Relaxed structures: TaPO5

The outermost plane of O on both faces of a (100) film of TaPO5 was replaced by S or Se. The film has 21 atoms in its cell. They relaxed, at the in-plane lattice that an earlier step gave it.

A (100) film of TaPO5, about 10 Å thick (on the ordered crystal's own axes), relaxed in PBEsol (Quantum ESPRESSO):
21
Lattice="6.4902 0 0 0 3.9771 0 0 0 21.9961" pbc="T T F"
O 3.245 1.004 6.436
O 0 0.85 7.583
P 3.245 1.882 7.608
O 1.923 2.789 7.676
O 4.567 2.789 7.676
Ta 0 2.989 7.854
O 3.245 1.229 9.047
O 0 2.984 9.758
Ta 3.245 1.053 10.998
O 1.245 1.193 10.998
O 5.245 1.193 10.998
P 0 2.05 10.998
O 3.245 3.188 10.998
O 0 2.984 12.238
O 3.245 1.229 12.949
Ta 0 2.989 14.142
O 1.923 2.789 14.32
O 4.567 2.789 14.32
O 0 0.85 14.413
P 3.245 1.882 14.388
O 3.245 1.004 15.56

A (100) film of TaPO5, about 10 Å thick (on the ordered crystal's own axes), with S for the outermost O, relaxed in PBEsol (Quantum ESPRESSO):
21
Lattice="6.4902 0 0 0 3.9771 0 0 0 22.1546" pbc="T T F"
S 3.245 0.97 6.027
O 0 0.87 7.671
P 3.245 1.907 7.699
O 1.925 2.809 7.844
O 4.566 2.809 7.844
Ta 0 3.005 7.954
O 3.245 1.179 9.109
O 0 2.995 9.853
Ta 3.245 1.029 11.077
O 1.247 1.191 11.077
O 5.243 1.191 11.077
P 0 2.049 11.077
O 3.245 3.163 11.077
O 0 2.995 12.302
O 3.245 1.179 13.046
Ta 0 3.005 14.201
O 1.925 2.809 14.311
O 4.566 2.809 14.311
O 0 0.87 14.484
P 3.245 1.907 14.456
S 3.245 0.97 16.128

A (100) film of TaPO5, about 10 Å thick (on the ordered crystal's own axes), with Se for the outermost O, relaxed in PBEsol (Quantum ESPRESSO):
21
Lattice="6.4902 0 0 0 3.9771 0 0 0 22.1546" pbc="T T F"
Se 3.245 0.951 5.868
O 0 0.876 7.678
P 3.245 1.917 7.704
O 1.927 2.816 7.855
O 4.564 2.816 7.855
Ta 0 3.008 7.954
O 3.245 1.174 9.106
O 0 2.993 9.854
Ta 3.245 1.024 11.077
O 1.248 1.188 11.077
O 5.243 1.188 11.077
P 0 2.046 11.077
O 3.245 3.159 11.077
O 0 2.993 12.301
O 3.245 1.174 13.049
Ta 0 3.008 14.2
O 1.927 2.816 14.299
O 4.564 2.816 14.299
O 0 0.876 14.477
P 3.245 1.917 14.451
Se 3.245 0.951 16.286
